Relaxed structures from a DFT study of interstitial H in YOF (R-3m)

They can include metastable forms and reference structures, such as a clean host or a free molecule. Learned potentials proposed many of the starting structures, and made any amorphous part.

A periodic cell (F22HO22Y22, charge +1), relaxed in r2SCAN:
67
Lattice="7.5924 -6.5752 0 -7.5924 -2.1917 6.2998 -1.8981 -7.6711 -6.2998" pbc="T T T"
F 0.009 -8.758 -5.613
Y 1.901 -9.847 -4.571
Y 3.779 -13.152 -4.545
Y -1.88 -9.859 -4.543
O 3.794 -10.974 -3.995
O 0.01 -10.934 -3.997
O -1.914 -7.672 -4.002
O 1.876 -7.639 -4.011
O 5.696 -9.755 -2.352
O 0.004 -13.129 -2.286
O -1.891 -9.85 -2.259
O -5.684 -9.846 -2.272
O 1.906 -9.833 -2.298
O -3.801 -6.565 -2.273
O -0.004 -6.564 -2.283
Y -3.799 -10.95 -1.73
Y 0.016 -10.943 -1.73
Y 3.792 -10.933 -1.726
Y -5.703 -7.652 -1.735
Y 1.906 -7.651 -1.746
Y -1.901 -7.646 -1.726
Y 0.002 -4.36 -1.737
Y 5.693 -7.649 -1.621
F -5.711 -12.059 -0.706
F -1.898 -12.052 -0.663
F 1.912 -12.024 -0.686
F -7.638 -8.773 -0.71
F 3.795 -8.75 -0.67
F 0.009 -8.748 -0.657
F 1.933 -5.473 -0.729
F -1.901 -5.39 -0.718
F -0.001 -2.168 -0.661
F -3.777 -8.756 -0.639
F -1.909 -14.259 0.686
F -3.824 -10.974 0.678
F 0.015 -10.946 0.69
F 5.689 -7.656 0.658
F -5.739 -7.645 0.667
F -1.887 -7.579 0.667
F 1.926 -7.631 0.677
F -3.796 -4.359 0.697
F 0.025 -4.374 0.676
F 3.796 -4.363 0.69
H -1.897 -9.846 0.971
Y -1.907 -12.189 1.713
Y -7.621 -8.778 1.74
Y -3.936 -8.663 1.704
Y 0.134 -8.658 1.707
Y -1.896 -5.451 1.723
Y -5.716 -5.433 1.731
Y 1.919 -5.433 1.736
Y 3.823 -8.756 1.753
O -1.907 -9.827 1.952
O 1.922 -9.817 2.299
O -7.602 -6.59 2.291
O 3.797 -6.566 2.297
O -3.831 -6.537 2.287
O 0.031 -6.535 2.292
O -1.882 -3.268 2.292
O -3.73 -8.786 3.946
O -0.072 -8.784 3.949
O -5.714 -5.451 3.998
O -1.898 -5.47 3.992
Y -0.006 -6.559 4.549
Y -3.796 -6.551 4.556
Y -5.698 -3.274 4.574
F -1.908 -7.65 5.626

A periodic cell (F22HO22Y22, charge -1), relaxed in r2SCAN:
67
Lattice="7.5924 -6.5752 0 -7.5924 -2.1917 6.2998 -1.8981 -7.6711 -6.2998" pbc="T T T"
F -0.003 -8.771 -5.62
Y 3.795 -13.187 -4.579
Y -1.881 -9.866 -4.577
Y 1.961 -9.823 -4.512
O 3.796 -11.055 -4.045
O 0.002 -10.96 -4.012
O -1.903 -7.682 -4.01
O 1.815 -7.621 -4.045
H 3.8 -8.76 -3.157
O -0.002 -13.162 -2.29
O -5.694 -9.861 -2.285
O -1.907 -9.861 -2.294
O 1.814 -9.913 -2.257
O 5.778 -9.912 -2.255
O -3.792 -6.572 -2.289
O 0.005 -6.585 -2.288
Y 3.797 -10.888 -1.789
Y 1.965 -7.713 -1.791
Y 5.636 -7.71 -1.79
Y -3.797 -10.952 -1.747
Y -0.033 -10.979 -1.721
Y -5.678 -7.658 -1.723
Y -1.894 -7.66 -1.727
Y 0.036 -4.411 -1.731
F -1.912 -12.062 -0.681
F 1.901 -12.064 -0.684
F -5.689 -12.039 -0.674
F -7.593 -8.768 -0.688
F -3.795 -8.765 -0.685
F -0.003 -8.76 -0.679
F -1.901 -5.483 -0.681
F 1.903 -5.482 -0.676
F 0.013 -2.191 -0.678
F 3.793 -8.767 -0.631
F -3.79 -10.952 0.627
F -1.897 -14.243 0.671
F 0.004 -10.964 0.675
F -5.697 -7.665 0.674
F -1.9 -7.661 0.68
F 1.913 -7.663 0.677
F 5.695 -7.688 0.669
F -3.796 -4.381 0.676
F 0.002 -4.388 0.684
F 3.79 -4.383 0.681
Y 3.799 -8.773 1.744
Y -7.626 -8.738 1.728
Y 0.036 -8.747 1.718
Y -5.696 -5.492 1.721
Y -1.912 -5.494 1.721
Y 1.908 -5.468 1.732
Y -1.964 -12.014 1.789
Y -3.797 -8.84 1.789
O 1.91 -9.865 2.291
O -1.813 -9.811 2.254
O -7.596 -6.564 2.286
O -3.799 -6.575 2.285
O 0.004 -6.565 2.288
O 3.795 -6.583 2.295
O -1.896 -3.292 2.281
O 0.001 -8.768 4.009
O -3.792 -8.67 4.042
O -5.687 -5.469 4.005
O -1.893 -5.472 4.001
Y -0.007 -6.588 4.566
Y -3.792 -6.537 4.574
Y -5.709 -3.285 4.573
F -1.889 -7.674 5.617

A periodic cell (F22HO22Y22, atomic moments summing to 0.7 μB), relaxed in r2SCAN:
67
Lattice="7.5924 -6.5752 0 -7.5924 -2.1917 6.2998 -1.8981 -7.6711 -6.2998" pbc="T T T"
F 0.001 -8.769 -5.617
Y 3.795 -13.165 -4.57
Y -1.894 -9.864 -4.569
Y 1.906 -9.858 -4.564
O 0.003 -10.958 -4.01
O 3.797 -10.982 -4.02
O -1.898 -7.673 -4.01
O 1.879 -7.66 -4.02
H 3.797 -8.767 -3.151
O 0 -13.153 -2.292
O -5.693 -9.863 -2.291
O -1.899 -9.863 -2.293
O 1.878 -9.875 -2.283
O 5.716 -9.874 -2.282
O -3.795 -6.572 -2.292
O 0.004 -6.578 -2.293
Y -3.796 -10.957 -1.739
Y -0.012 -10.966 -1.731
Y 3.798 -10.95 -1.739
Y -5.692 -7.67 -1.733
Y -1.897 -7.67 -1.735
Y 1.908 -7.677 -1.74
Y 5.688 -7.675 -1.74
Y 0.015 -4.392 -1.733
F -5.695 -12.056 -0.684
F -1.897 -12.058 -0.686
F 1.901 -12.057 -0.686
F -7.594 -8.769 -0.686
F -3.795 -8.761 -0.686
F 0.001 -8.764 -0.684
F 3.796 -8.767 -0.657
F -1.896 -5.48 -0.687
F 1.898 -5.481 -0.687
F 0.003 -2.19 -0.686
F -1.895 -14.245 0.683
F -3.793 -10.957 0.653
F 0.001 -10.961 0.68
F -5.695 -7.67 0.683
F -1.899 -7.668 0.682
F 1.898 -7.667 0.683
F 5.698 -7.67 0.68
F -3.795 -4.388 0.682
F 0.004 -4.383 0.682
F 3.794 -4.384 0.682
Y -1.906 -12.048 1.737
Y -7.604 -8.758 1.73
Y -3.795 -8.776 1.736
Y 0.014 -8.759 1.727
Y 3.798 -8.769 1.736
Y -5.693 -5.48 1.731
Y -1.898 -5.481 1.73
Y 1.902 -5.477 1.734
O -1.875 -9.85 2.279
O 1.901 -9.862 2.289
O -7.594 -6.572 2.29
O -3.796 -6.578 2.288
O 0.002 -6.573 2.289
O 3.797 -6.578 2.292
O -1.897 -3.288 2.287
O 0 -8.768 4.006
O -3.794 -8.743 4.017
O -5.691 -5.477 4.006
O -1.897 -5.477 4.004
Y -3.793 -6.561 4.566
Y -0.001 -6.578 4.563
Y -5.696 -3.286 4.565
F -1.894 -7.67 5.614

A periodic cell (F44HO44Y44, charge +1), relaxed in r2SCAN:
133
Lattice="-1.8981 -1.0959 12.5995 -11.3886 2.1917 -6.2998 3.7962 -10.9587 -6.2998" pbc="T T T"
O -7.584 -8.773 -10.301
O -5.69 -7.672 -8.578
O -7.59 -4.379 -8.585
Y -7.59 -8.754 -8.027
Y -3.787 -8.761 -8.04
Y -5.69 -5.472 -8.024
F -1.892 -9.861 -6.983
F -7.591 -6.561 -6.984
F -3.792 -6.566 -6.98
F -9.49 -3.243 -7.011
F 0.023 -8.779 -5.622
F -7.586 -8.73 -5.608
F -3.765 -8.746 -5.619
F -9.491 -5.456 -5.619
F -5.692 -5.469 -5.608
F -1.891 -5.471 -5.608
F -7.597 -2.185 -5.613
F -9.491 1.097 -5.624
Y -1.862 -9.864 -4.567
Y 1.912 -9.869 -4.562
Y -5.56 -9.78 -4.586
Y -7.591 -6.561 -4.573
Y -0.005 -6.604 -4.562
Y -3.774 -6.54 -4.563
Y -9.492 -3.279 -4.566
Y -5.696 -3.282 -4.563
Y -7.591 -0.003 -4.551
O -1.893 -7.675 -4.007
O 1.905 -7.681 -4.002
O -5.661 -7.648 -4.009
O -7.594 -4.377 -4.008
O -3.79 -4.368 -4.004
O -9.494 -1.087 -4.002
O -5.705 -1.094 -4
O -5.757 -9.896 -2.352
O -1.897 -9.861 -2.288
O 1.901 -9.869 -2.284
O -7.591 -6.585 -2.304
O -3.791 -6.568 -2.287
O 0.004 -6.573 -2.285
O -9.493 -3.286 -2.291
O -5.693 -3.287 -2.289
O -1.884 -3.275 -2.299
O -11.391 0 -2.261
O -7.594 0.003 -2.281
O -3.795 0.003 -2.287
Y -9.484 -7.663 -1.74
Y -5.697 -7.662 -1.737
Y -1.894 -7.666 -1.732
Y 1.9 -7.671 -1.731
Y -7.592 -4.385 -1.736
Y -3.793 -4.377 -1.731
Y -0.004 -4.378 -1.734
Y -9.483 -1.101 -1.731
Y -5.691 -1.094 -1.726
Y -1.896 -1.096 -1.735
F -7.589 -8.769 -0.676
F -3.828 -8.785 -0.716
F 0 -8.76 -0.683
F -9.482 -5.49 -0.691
F -5.697 -5.484 -0.693
F -1.89 -5.465 -0.689
F -7.588 -2.197 -0.687
F -3.784 -2.188 -0.688
F 0.007 -2.184 -0.673
F -9.489 1.095 -0.654
F -0.035 -10.94 0.677
F -9.484 -7.68 0.683
F -5.695 -7.669 0.682
F -1.92 -7.667 0.674
F -7.59 -4.385 0.687
F -3.798 -4.378 0.685
F 0 -4.374 0.685
F -9.475 -1.106 0.696
F -5.692 -1.098 0.687
F -1.892 -1.095 0.685
H -11.388 0 1.006
Y -3.804 -8.761 1.734
Y -0.024 -8.734 1.729
Y -9.471 -5.511 1.738
Y -5.693 -5.475 1.736
Y -1.905 -5.47 1.733
Y -11.387 -2.345 1.715
Y -7.588 -2.196 1.73
Y -3.796 -2.192 1.736
Y -7.589 -8.76 1.75
Y -0.009 -2.197 1.756
O -11.392 0.008 1.98
O -5.7 -9.864 2.29
O -1.906 -9.855 2.289
O 1.867 -9.838 2.285
O -7.584 -6.582 2.3
O -3.798 -6.57 2.292
O -0.009 -6.564 2.286
O -9.491 -3.321 2.291
O -5.694 -3.282 2.294
O -1.901 -3.284 2.3
O -7.563 0.019 2.289
O -3.784 -0.001 2.292
O -11.386 -2.113 3.949
O -3.799 -8.764 4.005
O 0 -8.765 4.007
O -5.695 -5.472 4.01
O -1.896 -5.476 4.013
O -7.605 -2.183 3.998
O -3.796 -2.185 4.016
Y -1.9 -9.859 4.562
Y -3.797 -6.573 4.566
Y -0.001 -6.58 4.555
Y -9.484 -3.283 4.565
Y -5.699 -3.283 4.567
Y -1.91 -3.293 4.57
Y -7.593 -0.005 4.562
Y -3.801 0.007 4.559
Y -11.388 0.004 4.668
F 0.038 -10.975 5.587
F -1.902 -7.674 5.616
F -7.597 -4.369 5.613
F -3.807 -4.381 5.613
F 0.001 -4.388 5.643
F -9.496 -1.091 5.624
F -5.711 -1.093 5.609
F -1.894 -1.096 5.651
F 0.005 -6.613 6.98
F -5.697 -3.28 6.99
F -1.916 -3.302 6.993
F -7.603 0.003 6.983
Y -3.796 -4.377 8.03
Y -5.731 -1.09 8.036
Y -2.033 -1.011 8.012
O -1.894 -5.511 8.594
O -3.823 -2.168 8.591
O -1.832 -1.127 10.248

A periodic cell (F44HO44Y44, charge -1), relaxed in r2SCAN:
133
Lattice="-1.8981 -1.0959 12.5995 -11.3886 2.1917 -6.2998 3.7962 -10.9587 -6.2998" pbc="T T T"
O -7.593 -8.765 -10.306
O -5.695 -7.672 -8.586
O -7.591 -4.385 -8.591
Y -7.592 -8.768 -8.036
Y -3.788 -8.782 -8.033
Y -5.692 -5.477 -8.025
F -1.905 -9.858 -6.976
F -7.598 -6.577 -6.992
F -3.798 -6.582 -6.987
F -9.48 -3.3 -6.985
F -7.579 -8.759 -5.621
F -3.803 -8.783 -5.615
F 0.002 -8.76 -5.61
F -9.493 -5.483 -5.62
F -5.705 -5.486 -5.624
F -1.891 -5.485 -5.622
F -7.601 -2.196 -5.622
F -9.501 1.109 -5.612
Y -5.693 -9.866 -4.555
Y -1.896 -9.871 -4.57
Y 1.896 -9.865 -4.572
Y -7.586 -6.558 -4.563
Y -3.797 -6.605 -4.571
Y -0.008 -6.56 -4.565
Y -9.476 -3.291 -4.566
Y -7.619 0.015 -4.571
Y -5.631 -3.249 -4.511
O -5.701 -7.678 -4.005
O -1.895 -7.68 -4.011
O 1.9 -7.67 -4.012
O -3.797 -4.48 -4.045
O -7.59 -4.382 -4.013
O -9.501 -1.097 -4.008
O -5.779 -1.046 -4.042
H -3.795 -2.19 -3.151
O -5.694 -9.86 -2.283
O -1.901 -9.862 -2.29
O 1.896 -9.864 -2.293
O -7.597 -6.584 -2.288
O -3.797 -6.57 -2.287
O 0.004 -6.583 -2.295
O -9.498 -3.288 -2.293
O -5.78 -3.337 -2.255
O -1.813 -3.336 -2.256
O -11.388 0 -2.289
O -7.59 -0.003 -2.284
O -3.794 0.097 -2.253
Y -3.796 -4.31 -1.787
Y -5.63 -1.133 -1.785
Y -1.96 -1.133 -1.786
Y -9.497 -7.688 -1.734
Y -5.686 -7.658 -1.73
Y -1.908 -7.659 -1.736
Y 1.898 -7.677 -1.739
Y -7.618 -4.401 -1.726
Y 0.026 -4.398 -1.727
Y -9.476 -1.094 -1.734
F -7.59 -8.763 -0.676
F -3.795 -8.761 -0.684
F -0.001 -8.762 -0.691
F -9.504 -5.488 -0.675
F -5.695 -5.489 -0.675
F -1.897 -5.49 -0.679
F -7.604 -2.188 -0.675
F 0.01 -2.188 -0.675
F -9.494 1.093 -0.683
F -3.796 -2.191 -0.623
F 0.002 -10.948 0.676
F -9.484 -7.67 0.695
F -5.693 -7.674 0.692
F -1.899 -7.676 0.685
F -7.598 -4.388 0.691
F -3.794 -4.386 0.684
F 0.005 -4.387 0.687
F -9.496 -1.093 0.69
F -5.698 -1.094 0.687
F -1.897 -1.094 0.687
Y -7.591 -8.76 1.741
Y -3.786 -8.779 1.737
Y -0.008 -8.779 1.732
Y -9.491 -5.478 1.739
Y -5.686 -5.481 1.725
Y -1.9 -5.48 1.724
Y -11.403 -2.193 1.736
Y -7.593 -2.188 1.726
Y -3.795 -2.192 1.743
Y -0.008 -2.192 1.73
O -5.698 -9.854 2.297
O -1.897 -9.867 2.288
O 1.903 -9.853 2.29
O -7.59 -6.573 2.295
O -3.793 -6.575 2.292
O 0 -6.577 2.285
O -9.491 -3.287 2.291
O -5.695 -3.288 2.286
O -1.898 -3.288 2.295
O -11.381 0 2.295
O -7.594 -0.001 2.297
O -3.797 0 2.294
O -3.8 -8.758 4.012
O 0.007 -8.76 4.006
O -5.693 -5.479 4.007
O -1.897 -5.478 4.006
O -11.377 -2.191 4.011
O -7.592 -2.191 4.007
O -3.795 -2.191 4.016
Y -1.897 -9.834 4.573
Y -3.798 -6.567 4.572
Y -0.001 -6.572 4.557
Y -9.482 -3.287 4.572
Y -5.695 -3.287 4.559
Y -1.898 -3.291 4.576
Y -11.402 0.004 4.568
Y -7.59 0.001 4.578
Y -3.804 0.003 4.576
F 0.012 -10.952 5.626
F -1.891 -7.656 5.616
F -7.593 -4.385 5.616
F -3.793 -4.386 5.616
F 0.006 -4.386 5.612
F -9.496 -1.093 5.614
F -5.696 -1.092 5.617
F -1.892 -1.09 5.61
F -5.693 -3.285 6.924
F 0.002 -6.572 6.985
F -1.887 -3.29 6.976
F -7.595 0.012 6.981
Y -1.872 -1.078 8.028
Y -3.861 -4.346 8.087
Y -5.694 -1.169 8.088
O -1.901 -5.476 8.586
O -3.71 -2.142 8.556
O -1.9 -1.097 10.315

A periodic cell (F44HO44Y44, atomic moments summing to 0.7 μB), relaxed in r2SCAN:
133
Lattice="-1.8981 -1.0959 12.5995 -11.3886 2.1917 -6.2998 3.7962 -10.9587 -6.2998" pbc="T T T"
O -7.592 -8.766 -10.308
O -5.694 -7.671 -8.59
O -7.592 -4.384 -8.591
Y -7.592 -8.767 -8.035
Y -3.796 -8.768 -8.035
Y -5.694 -5.48 -8.034
F -1.899 -9.862 -6.985
F -7.592 -6.576 -6.985
F -3.796 -6.577 -6.985
F -9.487 -3.29 -6.985
F -7.589 -8.766 -5.615
F -3.797 -8.771 -5.615
F 0 -8.766 -5.614
F -9.49 -5.48 -5.614
F -5.696 -5.48 -5.615
F -1.897 -5.48 -5.614
F -7.594 -2.192 -5.614
F -9.493 1.098 -5.614
Y -5.693 -9.865 -4.564
Y -1.897 -9.865 -4.565
Y 1.898 -9.863 -4.565
Y -7.591 -6.574 -4.565
Y -3.796 -6.587 -4.568
Y 0 -6.575 -4.564
Y -9.49 -3.288 -4.565
Y -5.692 -3.286 -4.564
Y -7.603 0.006 -4.568
O -5.695 -7.673 -4.008
O -1.897 -7.673 -4.008
O 1.898 -7.671 -4.009
O -7.592 -4.383 -4.009
O -3.797 -4.406 -4.018
O -9.493 -1.095 -4.008
O -5.714 -1.085 -4.018
H -3.796 -2.192 -3.15
O -5.694 -9.863 -2.29
O -1.897 -9.863 -2.291
O 1.899 -9.863 -2.291
O -7.593 -6.577 -2.291
O -3.796 -6.575 -2.29
O 0.002 -6.577 -2.291
O -9.492 -3.288 -2.292
O -5.714 -3.299 -2.282
O -1.879 -3.299 -2.281
O -11.389 0 -2.291
O -7.591 -0.001 -2.291
O -3.796 0.022 -2.282
Y -9.491 -7.673 -1.734
Y -5.694 -7.671 -1.734
Y -1.898 -7.671 -1.734
Y 1.9 -7.673 -1.735
Y -7.602 -4.389 -1.731
Y -3.796 -4.381 -1.736
Y 0.01 -4.389 -1.731
Y -9.49 -1.096 -1.734
Y -5.691 -1.098 -1.736
Y -1.901 -1.098 -1.736
F -7.593 -8.767 -0.685
F -3.796 -8.766 -0.685
F 0.001 -8.767 -0.685
F -9.494 -5.48 -0.684
F -5.694 -5.481 -0.685
F -1.898 -5.481 -0.685
F -7.594 -2.191 -0.685
F -3.797 -2.192 -0.662
F 0.002 -2.192 -0.685
F -9.49 1.095 -0.685
F 0 -10.957 0.685
F -9.491 -7.67 0.686
F -5.695 -7.671 0.685
F -1.898 -7.672 0.686
F -7.594 -4.384 0.685
F -3.796 -4.387 0.685
F 0 -4.384 0.685
F -9.491 -1.096 0.686
F -5.698 -1.094 0.685
F -1.896 -1.094 0.684
Y -7.594 -8.765 1.735
Y -3.796 -8.767 1.735
Y 0 -8.767 1.734
Y -9.491 -5.479 1.736
Y -5.694 -5.479 1.734
Y -1.899 -5.48 1.734
Y -11.389 -2.192 1.735
Y -7.593 -2.191 1.734
Y -3.796 -2.192 1.737
Y -0.002 -2.192 1.735
O -5.696 -9.861 2.291
O -1.898 -9.863 2.29
O 1.899 -9.861 2.291
O -7.593 -6.575 2.291
O -3.796 -6.575 2.291
O -0.001 -6.575 2.29
O -9.491 -3.288 2.291
O -5.694 -3.287 2.289
O -1.899 -3.288 2.292
O -11.386 0 2.292
O -7.593 0 2.293
O -3.796 0 2.292
O -3.797 -8.765 4.009
O 0.001 -8.765 4.008
O -5.694 -5.479 4.008
O -1.898 -5.479 4.008
O -11.386 -2.192 4.009
O -7.592 -2.192 4.008
O -3.796 -2.192 4.011
Y -1.898 -9.851 4.568
Y -3.797 -6.573 4.565
Y -0.001 -6.573 4.564
Y -9.488 -3.288 4.565
Y -5.694 -3.288 4.563
Y -1.898 -3.288 4.566
Y -11.389 0 4.565
Y -7.592 0 4.566
Y -3.796 0 4.566
F 0.001 -10.958 5.615
F -1.898 -7.668 5.615
F -7.595 -4.386 5.615
F -3.793 -4.386 5.615
F 0.001 -4.383 5.614
F -9.491 -1.096 5.615
F -5.694 -1.092 5.616
F -1.896 -1.094 5.614
F -0.001 -6.574 6.986
F -5.694 -3.287 6.962
F -1.897 -3.288 6.985
F -7.593 0.002 6.985
Y -3.799 -4.381 8.036
Y -5.694 -1.099 8.036
Y -1.888 -1.09 8.031
O -1.899 -5.479 8.591
O -3.776 -2.18 8.581
O -1.899 -1.097 10.309

A periodic cell (F22HO22Y22, charge +1), relaxed in r2SCAN:
67
Lattice="7.5924 -6.5752 0 -7.5924 -2.1917 6.2998 -1.8981 -7.6711 -6.2998" pbc="T T T"
F 0.021 -8.773 -5.616
Y -1.859 -9.846 -4.57
Y 3.828 -13.172 -4.548
Y 1.897 -9.895 -4.548
O 0.019 -10.979 -4.011
O 3.797 -10.984 -3.999
O -1.869 -7.676 -4.001
O 1.91 -7.718 -3.997
O 0.024 -13.163 -2.276
O -5.675 -9.885 -2.303
O -1.879 -9.876 -2.29
O 1.908 -9.876 -2.27
O 5.711 -9.882 -2.28
O -3.774 -6.59 -2.262
O 0.029 -6.572 -2.302
Y -3.782 -10.969 -1.75
Y 0.012 -10.971 -1.741
Y 3.808 -10.963 -1.728
Y -5.678 -7.687 -1.733
Y -1.867 -7.686 -1.747
Y 1.908 -7.68 -1.728
Y 5.719 -7.678 -1.737
Y 0.021 -4.396 -1.749
F -5.692 -12.07 -0.675
F -1.924 -12.092 -0.705
F 1.914 -12.071 -0.657
F -7.592 -8.79 -0.702
F -3.762 -8.792 -0.669
F 0.015 -8.75 -0.683
F 3.818 -8.72 -0.715
F -1.869 -5.498 -0.664
F 1.919 -5.485 -0.673
F 0.049 -2.205 -0.721
F -1.882 -14.27 0.686
F -3.794 -11.008 0.676
F -0.028 -10.953 0.66
F -5.683 -7.716 0.673
F -1.871 -7.682 0.714
F 1.922 -7.676 0.685
F 5.737 -7.686 0.675
F -3.773 -4.354 0.672
F 0.046 -4.375 0.668
F 3.821 -4.403 0.671
H -3.735 -6.607 1.033
Y -1.912 -12.096 1.74
Y -3.795 -8.935 1.722
Y -7.572 -8.783 1.725
Y 0.002 -8.752 1.732
Y 3.814 -8.766 1.724
Y 1.942 -5.497 1.748
Y -5.812 -5.405 1.7
Y -1.75 -5.395 1.714
O -3.809 -6.561 2.014
O -1.891 -9.907 2.289
O 1.891 -9.855 2.284
O -7.6 -6.573 2.275
O 0.038 -6.558 2.294
O 3.83 -6.585 2.293
O -1.851 -3.272 2.287
O -3.779 -8.699 3.947
O -5.619 -5.523 3.944
O -1.947 -5.525 3.945
O 0.004 -8.769 3.998
Y 0.018 -6.594 4.572
Y -5.675 -3.293 4.554
Y -3.782 -6.583 4.664
F -1.882 -7.679 5.626

A periodic cell (F44HO44Y44, charge +1), relaxed in r2SCAN:
133
Lattice="-1.8981 -1.0959 12.5995 -11.3886 2.1917 -6.2998 3.7962 -10.9587 -6.2998" pbc="T T T"
O -7.601 -8.756 -10.305
O -5.7 -7.666 -8.586
O -7.591 -4.383 -8.583
Y -7.59 -8.769 -8.036
Y -3.797 -8.762 -8.03
Y -5.689 -5.472 -8.044
F -1.891 -9.856 -6.992
F -7.59 -6.575 -6.959
F -3.796 -6.571 -6.986
F -9.492 -3.278 -6.983
F -7.593 -8.767 -5.595
F -3.798 -8.768 -5.617
F 0.003 -8.764 -5.619
F -9.489 -5.457 -5.607
F -5.668 -5.456 -5.62
F -1.88 -5.489 -5.625
F -7.592 -2.177 -5.612
F -9.5 1.105 -5.617
Y -5.695 -9.865 -4.572
Y -1.902 -9.861 -4.568
Y -3.764 -6.575 -4.57
Y 0.01 -6.581 -4.565
Y -7.46 -6.489 -4.586
Y -9.493 -3.27 -4.576
Y -5.675 -3.249 -4.566
Y -7.598 0.009 -4.567
Y 1.885 -9.865 -4.549
O -5.667 -7.651 -4.014
O -1.89 -7.671 -4.012
O 1.904 -7.675 -4.004
O -7.565 -4.355 -4.013
O -3.796 -4.386 -4.01
O -9.496 -1.087 -4.011
O -5.692 -1.077 -4.007
O -7.651 -6.603 -2.352
O -5.71 -9.853 -2.305
O -1.902 -9.857 -2.289
O 1.891 -9.86 -2.265
O -3.799 -6.571 -2.291
O 0.001 -6.58 -2.288
O -9.493 -3.293 -2.307
O -5.694 -3.279 -2.29
O -1.898 -3.285 -2.289
O -11.394 0.003 -2.296
O -7.597 0.004 -2.29
O -3.788 0.014 -2.301
Y -5.698 -7.674 -1.74
Y -1.906 -7.663 -1.745
Y 1.898 -7.658 -1.731
Y -7.6 -4.372 -1.739
Y -3.796 -4.376 -1.736
Y -0.002 -4.383 -1.733
Y -9.495 -1.095 -1.738
Y -5.695 -1.087 -1.734
Y -1.907 -1.09 -1.736
Y -9.492 -7.666 -1.648
F -7.602 -8.76 -0.682
F -3.814 -8.762 -0.694
F -0.007 -8.763 -0.656
F -9.491 -5.481 -0.683
F -5.727 -5.493 -0.717
F -1.902 -5.472 -0.685
F -7.597 -2.194 -0.695
F -3.792 -2.176 -0.692
F -0.003 -2.148 -0.713
F -9.498 1.097 -0.686
F -0.008 -10.969 0.692
F -9.495 -7.668 0.668
F -5.709 -7.666 0.678
F -1.937 -7.649 0.677
F -7.596 -4.381 0.678
F -3.82 -4.377 0.671
F -0.005 -4.357 0.676
F -9.492 -1.096 0.684
F -5.7 -1.088 0.682
F -1.902 -1.083 0.681
H 1.906 -9.867 1.039
Y -7.595 -8.767 1.743
Y -3.838 -8.759 1.732
Y -0.137 -8.68 1.71
Y -9.49 -5.472 1.744
Y -5.706 -5.471 1.73
Y -1.925 -5.443 1.726
Y -11.373 -2.223 1.735
Y -7.595 -2.186 1.733
Y -3.807 -2.18 1.73
Y -0.006 -2.181 1.729
O 1.888 -9.852 2.013
O -5.709 -9.858 2.296
O -1.929 -9.84 2.285
O -7.601 -6.574 2.287
O -3.808 -6.566 2.286
O -0.032 -6.545 2.28
O -9.486 -3.293 2.297
O -5.699 -3.28 2.289
O -1.911 -3.273 2.283
O -11.392 -0.035 2.289
O -7.597 0.007 2.291
O -3.803 0.006 2.296
O 0.057 -8.792 3.948
O -3.798 -8.761 4.009
O -5.7 -5.474 4.002
O -1.902 -5.476 4.004
O -11.39 -2.189 4.012
O -7.595 -2.183 4.008
O -3.798 -2.186 4.01
Y -1.9 -9.861 4.562
Y -3.803 -6.569 4.558
Y 0.004 -6.564 4.556
Y -9.489 -3.28 4.572
Y -5.698 -3.284 4.564
Y -1.902 -3.29 4.552
Y -11.386 0.005 4.563
Y -7.601 0.006 4.564
Y -3.811 -0.002 4.567
F 0.004 -10.948 5.62
F -1.866 -7.684 5.586
F -7.593 -4.373 5.615
F -3.803 -4.384 5.613
F 0.003 -4.391 5.606
F -9.5 -1.08 5.609
F -5.705 -1.089 5.614
F -1.896 -1.101 5.637
F 0.004 -6.582 6.979
F -5.693 -3.278 6.987
F -1.899 -3.323 6.979
F -7.601 0.009 6.985
Y -3.806 -4.412 8.034
Y -1.902 -1.25 8.016
Y -5.699 -1.088 8.027
O -1.895 -5.488 8.594
O -3.8 -2.222 8.59
O -1.9 -1.023 10.249

A periodic cell (F22HO22Y22, charge +1), relaxed in r2SCAN:
67
Lattice="7.5924 -6.5752 0 -7.5924 -2.1917 6.2998 -1.8981 -7.6711 -6.2998" pbc="T T T"
F -0.003 -8.769 -5.627
Y 3.793 -13.164 -4.598
Y 1.89 -9.878 -4.56
Y -1.875 -9.834 -4.584
O 3.811 -10.989 -4.029
O -0.01 -10.947 -4.018
O -1.902 -7.688 -4.022
O 1.898 -7.673 -4.037
O 0.004 -13.16 -2.308
O -1.921 -9.909 -2.292
O 1.901 -9.87 -2.308
O 5.693 -9.869 -2.278
O -3.807 -6.613 -2.322
O -0.016 -6.577 -2.322
Y 3.796 -10.99 -1.763
Y -5.677 -7.699 -1.787
Y -1.903 -7.687 -1.753
Y 1.871 -7.66 -1.79
Y 5.701 -7.666 -1.754
Y 0.023 -10.969 -1.741
Y 0 -4.38 -1.739
Y -3.682 -11.031 -1.505
F -7.501 -8.824 -0.771
F 3.76 -8.749 -0.753
F 1.906 -12.069 -0.716
F -5.68 -12.02 -0.672
F -3.809 -8.802 -0.657
F -0.025 -8.781 -0.718
F -1.907 -5.507 -0.697
F 1.858 -5.437 -0.688
F 0.025 -2.185 -0.702
F -1.855 -12.089 -0.633
F 5.671 -7.691 0.649
F 1.828 -7.639 0.608
F -3.799 -4.36 0.647
F -1.855 -14.292 0.656
F -3.772 -10.987 0.736
F 0.009 -10.961 0.681
F -5.697 -7.659 0.668
F -1.914 -7.674 0.68
F 3.789 -4.371 0.665
F -0.083 -4.341 0.726
Y 3.626 -8.676 1.508
Y -7.589 -8.769 1.711
Y -0.044 -8.774 1.713
Y -3.806 -8.75 1.747
Y -5.695 -5.478 1.709
Y -1.914 -5.508 1.724
Y 1.862 -5.446 1.721
Y -1.873 -12.076 1.771
O 1.884 -9.825 2.244
O 3.745 -6.578 2.231
O -1.911 -9.868 2.287
O -7.579 -6.577 2.295
O -3.79 -6.561 2.285
O -0.019 -6.58 2.275
O -1.977 -3.242 2.285
H -2.654 -2.834 2.964
O -3.633 -2.271 3.86
O 0.01 -8.779 3.989
O -3.811 -8.744 4.009
O -5.682 -5.461 3.981
O -1.871 -5.455 4.016
Y 0.021 -6.603 4.545
Y -5.667 -3.298 4.516
Y -3.798 -6.563 4.563
F -1.893 -7.669 5.6
